Monoclinic ZnBBr5 from first principles

ZnBBr5 was modelled from ZnBF5 (C2/c) by replacing F by Br.

HSE06: hybrid DFT (VASP), gave the structure
r2SCAN: meta-GGA DFT (VASP), relaxed for itself
SevenNet-l3i5: machine-learned potential, relaxed for itself
GLLB-SC: DFT with a model potential (GPAW), at the HSE06 geometry

Computing times, on virtual CPUs of a shared Intel Xeon server
Method | k-points | One run
HSE06 (VASP) | 3×3×2 | not given
r2SCAN (VASP) | 4×4×3 | not given
GLLB-SC (GPAW) | 4×4×3 | 6.4 min on 2 CPUs
OFR2 (VASP) | 4×4×3 | not given
r2SCANh (VASP) | 2×2×2 | not given
HSE06+BSE (VASP) | 4×4×3 | not given
SevenNet-l3i5 | n/a | under 1 s on 1 CPU
One run is the wall time to compute the 14-atom cell from scratch, at fixed geometry with those k-points, plus any analysis of its bands, orbitals and charges, which differs between methods. Semilocal runs correct the energies, forces and stresses of HSE06 (VASP) for a coarse k-mesh, and a single run's time leaves them out. The time of a method with +BSE in its name includes its semilocal bands and screening, but not the run whose gap it borrows.

A machine-learned potential finds that this structure, once disturbed, distorts and gains at least 65 meV per atom. The formation energy's elemental references include the Br2 molecule. The HSE06 k-mesh is coarse, which can put its gap about 0.05 eV off.

The crystal is monoclinic, C2/c (No. 15), with a = 9.130 Å, b = 10.638 Å, c = 8.903 Å, β = 114.8°. Its sites are B 4e (0, 0.3281, 1/4); Br 4e (0, 0.0988, 3/4), 8f (0.117, 0.2226, 0.146), 8f (0.336, 0.0627, 0.574); Zn 4a (0, 0, 0). Zn has 6 Br at 2.46 to 2.93 Å; B has 4 Br at 2.02 Å.

At 0 K, SevenNet-l3i5 finds it unstable, with imaginary vibration at the zone centre (down to 61i cm⁻¹).

Property | HSE06 | r2SCAN | SevenNet-l3i5 | GLLB-SC
Band gap (eV) | 3.69 | 3.06 | n/a | 4.06
Formation energy (eV/atom) | −0.707 | −0.788 | −0.670 | n/a
Volume per atom (Å³) | 28.02 | 27.39 | 29.83 | n/a
Bulk modulus (GPa) | n/a | n/a | 13 | n/a
Harmonic-mean electron mass (m_e) | 0.587 | 0.617 | n/a | 0.676
Harmonic-mean hole mass (m_e) | 2.13 | 2.09 | n/a | 2.46

In HSE06 the gap is direct; the valence edge is mainly Br p; the conduction edge is mainly Zn s and Br p. Local-orbital LDA in the program SIESTA disagrees on the volume per atom, giving 24.81 Å³. Excitons were added by the Bethe-Salpeter equation (HSE06+BSE, in VASP), on r2SCAN bands moved rigidly to the gap of HSE06. The equation's k-mesh and limited bands can put its refractive index 5% off, or 10% near the absorption edge. HSE06's gap is often 1 to 3 eV too narrow in a wide-gap crystal, and about 1 eV in a thin film, which puts the excitons too low by as much, and an index up to 15% too high. In HSE06+BSE, the mean refractive index at 589 nm is 2.15.